Relaxed structures: Sb2SeTe2

One point defect at a time was put into Sb2SeTe2: Sb vacancy; Te vacancy. The perfect cell has 35 atoms. Its lattice was held, and the atoms relaxed.

A neutral Te vacancy in Sb2SeTe2 (R-3m), 35-atom cell, relaxed in PBE+D3(BJ) (VASP):
{"group": "R3", "cell": {"a": 11.081, "c": 29.305}, "sites": [["Sb", "3a", 0, 0, 0.1057], ["Sb", "3a", 0, 0, 0.8948], ["Sb", "9b", 0.0444, 0.2184, 0.7729], ["Sb", "9b", 0.047, 0.2375, 0.5605], ["Sb", "9b", 0.141, 0.7101, 0.893], ["Sb", "9b", 0.1447, 0.7165, 0.1058], ["Se", "3a", 0, 0, 0.5004], ["Se", "9b", 0.0374, 0.2374, 0.1652], ["Se", "9b", 0.1416, 0.7141, 0.5005], ["Te", "3a", 0, 0, 0.2861], ["Te", "9b", 0.0501, 0.2399, 0.9532], ["Te", "9b", 0.0512, 0.2433, 0.381], ["Te", "9b", 0.142, 0.7186, 0.7141], ["Te", "9b", 0.1462, 0.7147, 0.287]]}
